Computed properties of Tl2Ge2Cl3Br3 (P-4m2)

This crystal was built from Cs2Pb2Cl3Br3 (P-4m2; itself made from CsPbBr3 by substitution) by replacing Pb by Ge, then replacing Cs by Tl.

PBEsol: plane-wave DFT (VASP), gave the structure
HSE06@PBE: hybrid DFT (GPAW), at the PBEsol geometry
PET-OMAD-S: machine-learned potential, relaxed for itself
rSCAN: meta-GGA DFT (VASP), at the PBEsol geometry

Computing times, on virtual CPUs of a shared server
Method | k-points | One run
PBEsol (VASP) | 5×5×3 | not given
rSCAN (VASP) | 5×5×3 | not given
HSE06@PBE (GPAW) | 3×3×2 | 1.8 min on 2 CPUs
PET-OMAD-S | n/a | under 1 s on 1 CPU
One run is the wall time to compute the 10-atom cell from scratch, at fixed geometry with those k-points, plus any analysis of its bands, orbitals and charges, which differs between methods.

A machine-learned potential finds that this structure, once disturbed, distorts and gains at least 52 meV per atom. Spin-orbit coupling is left out of the properties listed below, though the crystal holds Tl. The formation energy's elemental references include the Br2 molecule.

The crystal is tetragonal (P-4m2). Its primitive cell in POSCAR format:
Tl2Ge2Cl3Br3
1.0
-5.2579 0 0
0 -5.2579 0
0 0 10.5244
Cl Br Tl Ge
3 3 2 2
Direct
0.5 0 0.2384
0.5 0.5 0
0 0.5 0.7616
0 0.5 0.242
0.5 0 0.758
0.5 0.5 0.5
0 0 0
0 0 0.5
0.5 0.5 0.2409
0.5 0.5 0.7591

Ge has 3 Br at 2.63 to 2.73 and 3 Cl at 2.54 to 2.63 Å.

Property | Method and value
Band gap (eV) | PBEsol gives 0.21, HSE06@PBE gives 0.69, rSCAN gives 0.41
Formation energy (eV/atom) | PBEsol gives −0.816, PET-OMAD-S gives −0.809
Volume per atom (Å³) | PBEsol gives 29.10, PET-OMAD-S gives 29.10
Highest TO phonon at Γ (cm⁻¹) | PET-OMAD-S gives 210

The PBEsol gap is so narrow that the bands may be crossed or inverted.

At 0 K, local-orbital LDA in the program CP2K finds it unstable, with imaginary vibration at the zone centre (down to 87i cm⁻¹).